Relaxed structures: Ta2Cl

In Ta2Cl, every Cl atom was replaced by F, Br or I. Each began in the structure of Ta2Cl, and the atoms and the lattice relaxed within its symmetry.

Ta2F (Fmmm), relaxed in r2SCAN:
{"group": "Fmmm", "cell": {"a": 3.36, "b": 4.325, "c": 13.171}, "sites": [["F", "4a", 0, 0, 0], ["Ta", "8i", 0, 0, 0.1573]]}
